Monoclinic W4SeTe7 from first principles

The starting structure is that of WTe2 (Pmn2_1), with 1/8 of the Te replaced by Se in one ordered arrangement.

How was it computed?
The geometry is from PBE+D3(BJ) (GPAW, 500 eV cutoff) under symmetry constraints.

Computing times, on virtual CPUs of a shared server
Method | k-points | One run
PBE+D3(BJ) (GPAW) | 5×9×3 | 86 s on 8 CPUs
One run is the wall time to compute the 12-atom cell from scratch, at fixed geometry with those k-points, plus any analysis of its bands, orbitals and charges, which differs between methods.

The density of states is a broadened average over interpolated bands, and can be 20% or more from the value at the Fermi level itself.

What does the calculation predict?
Formation energy (eV/atom): PBE+D3(BJ) gives −0.124
Volume per atom (Å³): PBE+D3(BJ) gives 23.99
Density of states within 0.4 eV of E_F (states/eV per atom): PBE+D3(BJ) gives 0.29

It has no band gap in PBE+D3(BJ), and the states at the Fermi level are mainly W d and Te p.

Where are the atoms?
data_W4SeTe7
_symmetry_space_group_name_H-M 'Pm'
_symmetry_Int_Tables_number 6
_cell_length_a 6.191
_cell_length_b 3.455
_cell_length_c 13.465
_cell_angle_alpha 90
_cell_angle_beta 91.9
_cell_angle_gamma 90
loop_
_atom_site_label
_atom_site_fract_x
_atom_site_fract_y
_atom_site_fract_z
Se1 0.6616 0 0.1071
Te1 0.7967 0.5 0.9018
Te2 0.1884 0 0.3976
Te3 0.6817 0.5 0.3461
Te4 0.3013 0 0.861
Te5 0.8562 0 0.6596
Te6 0.161 0.5 0.169
Te7 0.3511 0.5 0.612
W1 0.9477 0.5 0.5118
W2 0.0473 0 0.0215
W3 0.4161 0.5 0.0084
W4 0.5909 0 0.4947